Monoclinic Ni3Sn2BiSb from first principles

This crystal was derived from Ni3Sn2Bi2 (Cm; itself made from Ni3Sn4 by substitution) by making a 2 + 2 superlattice of Bi and Sb (100) planes (on the ordered crystal's own axes).

The geometry is from PBEsol (VASP, 450 eV cutoff) under symmetry constraints. Values from the machine-learned potential PET-OMat-S follow a separate relaxation.

Computing times, on virtual CPUs of a shared server
Method | k-points | One run
PBEsol (VASP) | 7×6×3 | 3.7 min on 4 CPUs
r2SCAN (VASP) | 7×6×3 | 7.7 min on 4 CPUs
PET-OMat-S | n/a | under 1 s on 1 CPU
One run is the wall time to compute the 14-atom cell from scratch, at fixed geometry with those k-points, plus any analysis of its bands, orbitals and charges, which differs between methods.

The density of states is a broadened average over interpolated bands, and can be 20% or more from the value at the Fermi level itself. The properties listed below are for a state with no moment on Ni.

The crystal is monoclinic (Pm). Its primitive cell in fractional coordinates:
a, b, c = 4.062, 5.303, 12.15 Å; α, β, γ = 79.32°, 90°, 90°
Ni 0.5 0.5089 0.5006
Ni 0 0.9707 0.0029
Ni 0.5 0.6332 0.708
Ni 0 0.101 0.2316
Ni 0 0.8898 0.771
Ni 0.5 0.3781 0.2903
Sn 0.5 0.7795 0.9172
Sn 0 0.2659 0.4305
Sn 0.5 0.1484 0.6675
Sn 0 0.6297 0.1754
Sb 0 0.7472 0.5713
Sb 0.5 0.8525 0.3286
Bi 0.5 0.2379 0.0738
Bi 0 0.3572 0.8313

Method | Formation energy (eV/atom) | Volume per atom (Å³) | Bulk modulus (GPa) | Density of states within 0.4 eV of E_F (states/eV per atom)
PBEsol | −0.205 | 18.37 | n/a | 0.44
PET-OMat-S | −0.148 | 19.12 | 90 | n/a

It has no band gap in PBEsol, and the states at the Fermi level are mainly Ni d.

At 0 K, PET-OMat-S finds no imaginary vibration in a supercell of 56 atoms.